Relaxed structures: HfZr3O8

In HfZr3O8, every Zr atom was replaced by Ti, V or Sn. Each began in the structure of HfZr3O8, and the atoms and the lattice relaxed within its symmetry.

HfTi3O8 (P-4m2), unstable to distortion according to a learned potential, relaxed in PBEsol (Quantum ESPRESSO):
{"group": "P-4m2", "cell": {"a": 3.419, "c": 10.25}, "sites": [["Hf", "1d", 0, 0, 0.5], ["O", "2g", 0, 0.5, 0.1613], ["O", "2g", 0, 0.5, 0.4018], ["O", "2g", 0, 0.5, 0.6684], ["O", "2g", 0, 0.5, 0.9161], ["Ti", "1a", 0, 0, 0], ["Ti", "2f", 0.5, 0.5, 0.2457]]}

HfV3O8 (P-4m2), spin-polarized, unstable to distortion according to a learned potential, relaxed in PBEsol (Quantum ESPRESSO) (doubtful):
{"group": "P-4m2", "cell": {"a": 3.369, "c": 10.159}, "sites": [["Hf", "1d", 0, 0, 0.5], ["O", "2g", 0, 0.5, 0.1597], ["O", "2g", 0, 0.5, 0.3984], ["O", "2g", 0, 0.5, 0.6696], ["O", "2g", 0, 0.5, 0.9168], ["V", "1a", 0, 0, 0], ["V", "2f", 0.5, 0.5, 0.2457]]}

HfSn3O8 (P-4m2), held on the lattice of HfZr3O8, relaxed in PBEsol (Quantum ESPRESSO):
{"group": "P-4m2", "cell": {"a": 3.58, "c": 10.34}, "sites": [["Hf", "1d", 0, 0, 0.5], ["O", "2g", 0, 0.5, 0.1546], ["O", "2g", 0, 0.5, 0.4054], ["O", "2g", 0, 0.5, 0.6522], ["O", "2g", 0, 0.5, 0.9036], ["Sn", "1a", 0, 0, 0], ["Sn", "2f", 0.5, 0.5, 0.2507]]}
